Relaxed structures: Pb3SnS4

One point defect at a time was put into Pb3SnS4: Pb-on-S antisite (site 2 of 3); Sn interstitial. The perfect cell has 32 atoms. Its lattice was held, and the atoms relaxed.

Pb3SnS4 (Pmm2), relaxed in PBEsol:
{"group": "Pmm2", "cell": {"a": 5.862, "b": 8.302, "c": 4.145}, "sites": [["Pb", "1d", 0.5, 0.5, 0.2488], ["Pb", "2g", 0, 0.2488, 0.7488], ["S", "1a", 0, 0, 0.2495], ["S", "1b", 0, 0.5, 0.2498], ["S", "2h", 0.5, 0.2433, 0.7543], ["Sn", "1c", 0.5, 0, 0.2458]]}

Pb3SnS4 (Pmm2), relaxed in r2SCAN:
{"group": "Pmm2", "cell": {"a": 5.935, "b": 8.373, "c": 4.249}, "sites": [["Pb", "1d", 0.5, 0.5, 0.2417], ["Pb", "2g", 0, 0.2484, 0.7391], ["S", "1a", 0, 0, 0.2433], ["S", "1b", 0, 0.5, 0.2481], ["S", "2h", 0.5, 0.2449, 0.7889], ["Sn", "1c", 0.5, 0, 0.2109]]}

A neutral Pb-on-S antisite (site 2 of 3) in Pb3SnS4 (Pmm2), 32-atom cell, relaxed in PBEsol:
32
Lattice="-5.8616 0 -8.2908 5.8616 0 -8.2908 5.8616 -8.3019 0" pbc="T T T"
S 5.702 -8.272 -15.598
Pb 2.963 -4.183 -15.535
S 2.967 -6.17 -13.48
Pb 5.879 -6.242 -13.48
Pb 0.128 -2.06 -13.48
S 2.955 -2.024 -13.48
S 5.702 -8.273 -11.362
Pb 2.963 -4.183 -11.425
S 5.835 -4.168 -11.398
S 0.007 -4.132 -11.423
Sn 2.987 -0.014 -11.396
Sn 3.029 -8.278 -11.281
S 2.926 -6.312 -9.382
Pb 0.016 -6.23 -9.356
S 8.788 -6.312 -9.288
Pb 5.878 -6.23 -9.313
Pb 0.03 -2.083 -9.326
Pb 5.891 -2.083 -9.343
S -2.907 -1.929 -9.321
S 2.955 -1.929 -9.348
Sn 8.89 -8.278 -7.388
S 5.667 -8.297 -7.272
Pb 2.969 -4.271 -7.316
S -0.026 -4.169 -7.271
Sn -2.874 -0.015 -7.273
S 5.868 -4.133 -7.247
S 2.97 -6.235 -5.19
Pb 5.893 -6.249 -5.189
Pb -0.107 -2.105 -5.189
Pb 2.927 -2.014 -5.19
S 5.667 -8.297 -3.107
Pb 2.969 -4.271 -3.063

A neutral Pb-on-S antisite (site 2 of 3) in Pb3SnS4 (Pmm2), 32-atom cell, relaxed in r2SCAN:
32
Lattice="-5.9354 0 -8.4982 5.9354 0 -8.4982 5.9354 -8.3733 0" pbc="T T T"
S 5.683 -8.346 -16.066
Pb 3.025 -4.252 -15.898
Pb 5.931 -6.329 -13.817
S 3.067 -6.122 -13.817
Pb 0.143 -2.13 -13.817
S 3.01 -2.063 -13.817
Pb 3.025 -4.252 -11.736
S 0.037 -4.15 -11.748
S 5.935 -4.243 -11.708
Sn 3.034 -0.038 -11.664
S 5.683 -8.346 -11.569
Sn -2.862 -0.001 -11.475
Pb 0.017 -6.301 -9.588
S 2.969 -6.335 -9.581
S 8.904 -6.335 -9.556
Pb 0.03 -2.126 -9.563
Pb 5.966 -2.126 -9.574
S 2.963 -1.864 -9.61
Pb 5.953 -6.301 -9.548
S -2.972 -1.864 -9.527
Sn 3.074 -0.001 -7.661
Sn -2.901 -0.038 -7.472
S -0.289 -0.015 -7.463
Pb 3.033 -4.309 -7.423
S 0 -4.243 -7.429
S 5.972 -4.15 -7.389
Pb 5.963 -6.342 -5.319
S 3.08 -6.179 -5.319
Pb -0.095 -2.175 -5.319
Pb 2.972 -1.931 -5.319
Pb 3.033 -4.309 -3.215
S -0.289 -0.015 -3.176

A neutral Sn interstitial in Pb3SnS4 (Pmm2), 32-atom cell, relaxed in PBEsol:
33
Lattice="-5.8616 0 -8.2908 5.8616 0 -8.2908 5.8616 -8.3019 0" pbc="T T T"
S 0.03 -0.004 -15.552
Pb 2.93 -4.15 -15.545
S 3.077 -1.909 -13.804
Pb 5.827 -6.22 -13.499
Pb -0.059 -2.102 -13.517
S 2.865 -6.181 -13.379
S 5.692 -8.135 -11.4
Pb 2.929 -4.231 -11.4
S 5.862 -4.159 -11.4
S 0 -4.149 -11.4
Sn 2.181 -1.181 -11.4
Sn -2.932 0 -11.4
S 2.865 -6.181 -9.422
S -2.868 -2.118 -9.421
Pb 0.056 -6.199 -9.284
Pb 5.827 -6.22 -9.302
Pb -0.059 -2.102 -9.283
Pb 5.893 -2.084 -9.302
S 8.646 -6.387 -8.999
S 3.077 -1.909 -8.997
Sn 2.916 -8.3 -7.364
S -0.001 -4.152 -7.34
Pb 2.93 -4.15 -7.256
S 5.861 -4.152 -7.17
S 0.03 -0.004 -7.249
Sn 8.778 -8.3 -7.146
S 2.785 -6.387 -5.511
Pb 5.917 -6.199 -5.226
Pb 0.032 -2.084 -5.208
S 2.994 -2.118 -5.089
Sn 3.681 -7.121 -3.11
Pb 2.925 -4.07 -3.11
S 0.168 -0.17 -3.11

A neutral Sn interstitial in Pb3SnS4 (Pmm2), 32-atom cell, relaxed in r2SCAN:
33
Lattice="-5.9354 0 -8.4982 5.9354 0 -8.4982 5.9354 -8.3733 0" pbc="T T T"
S 0.349 -0.089 -16.064
Pb 2.905 -4.18 -15.935
S 3.151 -1.851 -14.203
Pb 5.841 -6.325 -13.806
S 2.818 -6.003 -13.759
Pb -0.055 -2.163 -13.838
S 5.795 -8.243 -11.686
S 5.983 -4.372 -11.686
S 0.023 -4.151 -11.686
Pb 2.92 -4.204 -11.686
Sn 2.248 -1.144 -11.686
Sn -2.996 -0.146 -11.686
S -2.865 -2.074 -9.765
Pb 5.841 -6.325 -9.566
S 2.818 -6.003 -9.612
Pb 0.067 -6.259 -9.529
Pb -0.055 -2.163 -9.533
Pb 5.954 -2.135 -9.509
S 8.65 -6.415 -9.278
S 3.151 -1.851 -9.168
S -0.132 -4.246 -7.588
Sn 2.961 -8.303 -7.499
Sn 8.896 -8.303 -7.374
Pb 2.905 -4.18 -7.436
S 5.804 -4.246 -7.285
S 0.349 -0.089 -7.307
S 2.714 -6.415 -5.595
Pb 0.019 -2.135 -5.364
Pb 6.002 -6.259 -5.344
S 3.071 -2.074 -5.108
Sn 3.785 -7.173 -3.187
Pb 2.931 -4.107 -3.187
S 0.152 -0.347 -3.187
